Relaxed structures: CaMoO4

Films of CaMoO4 with (001) faces were cut to different thicknesses. Each has the bulk's composition, and bare surfaces. The in-plane lattice was held at the bulk's, and all atoms relaxed.

The (001) surface of CaMoO4 (I41/a), 5.7 Å film, relaxed in LDA (CP2K):
12
Lattice="5.1567 0 0 0 5.1567 0 0 0 17.7654" pbc="T T F"
O 1.654 1.499 6.607
O 3.503 3.658 6.607
Ca 0 0 7.55
Mo 2.578 2.578 7.633
O 3.827 1.552 8.482
O 1.33 3.605 8.482
O 1.33 1.026 9.284
O 3.827 4.13 9.284
Mo 2.578 0 10.132
Ca 0 2.578 10.216
O 3.503 1.08 11.158
O 1.654 4.077 11.158

The (001) surface of CaMoO4 (I41/a), 8.5 Å film, relaxed in LDA (CP2K):
18
Lattice="5.1567 0 0 0 5.1567 0 0 0 20.592" pbc="T T F"
O 1.706 1.434 6.619
O 3.451 3.723 6.619
Ca 0 0 7.58
Mo 2.578 2.578 7.625
O 3.879 1.657 8.495
O 1.278 3.5 8.495
O 1.378 0.9 9.327
O 3.779 4.256 9.327
Mo 2.578 0 10.296
Ca 0 2.578 10.296
O 3.479 1.201 11.265
O 1.678 3.956 11.265
O 0.922 1.3 12.097
O 4.235 3.856 12.097
Mo 0 0 12.967
Ca 2.578 2.578 13.012
O 4.012 0.872 13.973
O 1.144 4.285 13.973

The (001) surface of CaMoO4 (I41/a), 11.3 Å film, relaxed in LDA (CP2K):
24
Lattice="5.1567 0 0 0 5.1567 0 0 0 23.4186" pbc="T T F"
O 1.699 1.439 6.631
O 3.458 3.718 6.631
Ca 0 0 7.599
Mo 2.578 2.578 7.635
O 3.864 1.652 8.518
O 1.293 3.505 8.518
O 1.339 0.888 9.344
O 3.818 4.269 9.344
Mo 2.578 0 10.286
Ca 0 2.578 10.316
O 3.391 1.234 11.276
O 1.765 3.923 11.276
O 0.813 1.234 12.143
O 4.344 3.923 12.143
Mo 0 0 13.133
Ca 2.578 2.578 13.102
O 3.917 0.888 14.074
O 1.239 4.269 14.074
O 1.285 1.652 14.901
O 3.871 3.505 14.901
Ca 2.578 0 15.82
Mo 0 2.578 15.783
O 4.277 1.439 16.788
O 0.88 3.718 16.788
